Monoclinic Ga2Al3Sb2P3 from first principles

This crystal was built from Ga2Al3As5 (Cm; itself made from AlAs by substitution) by replacing As by Sb, then replacing 60% of the Sb by P in an ordered pattern.

HSE06: hybrid DFT (VASP), gave the structure
r2SCAN: meta-GGA DFT (VASP), relaxed for itself
MACE-MPA-0: machine-learned potential, relaxed for itself

Computing times, on virtual CPUs of a shared Intel Xeon server
Method | k-points | One run
HSE06 (VASP) | 3×3×3 | 7.8 min on 8 CPUs
r2SCAN (VASP) | 7×7×7 | 2.9 min on 6 CPUs
MS2 (VASP) | 7×7×7 | 4.5 min on 4 CPUs
MACE-MPA-0 | n/a | under 1 s on 1 CPU
One run is the wall time to compute the 10-atom cell from scratch, at fixed geometry with those k-points, plus any analysis of its bands, orbitals and charges, which differs between methods. Semilocal runs correct the energies, forces and stresses of HSE06 (VASP) for a coarse k-mesh, and a single run's time leaves them out.

Spin-orbit coupling is left out of the properties listed below, though the crystal holds Sb. The formation energy's elemental references include orthorhombic P. The HSE06 k-mesh is coarse, which can put its gap about 0.1 eV off.

The crystal is monoclinic (Cm). Its primitive cell in JSON:
{"lattice_angstrom": [[0.0, -4.0538, 0.0], [-6.7272, 2.0269, 0.0019], [-1.8323, 2.0269, -8.6141]], "species": ["Al", "Al", "Al", "Ga", "Ga", "Sb", "Sb", "P", "P", "P"], "fractional": [[0.5999, 0.7736, 0.4261], [0.2142, 0.6214, 0.807], [0.8142, 0.4292, 0.1992], [0.9901, 0.9829, 0.9974], [0.3812, 0.1922, 0.5703], [0.6055, 0.0476, 0.1634], [0.9964, 0.2548, 0.7379], [0.1982, 0.8396, 0.5567], [0.8001, 0.6507, 0.9495], [0.4002, 0.4579, 0.3424]]}

Method | Band gap (eV) | Formation energy (eV/atom) | Volume per atom (Å³) | Bulk modulus (GPa)
HSE06 | 1.29 | −0.455 | 23.49 | n/a
r2SCAN | 0.92 | −0.456 | 23.52 | n/a
MACE-MPA-0 | n/a | −0.370 | 23.88 | 72

In HSE06 the gap is indirect. PBEsol in the program VASP disagrees on the band gap, giving 0.57 eV.

At 0 K, MACE-MPA-0 finds no imaginary vibration in a supercell of 80 atoms. Its HSE06 energy of mixing from Ga2Al3Sb5 and Ga2Al3P5 in the Cm structure is +36 meV/atom.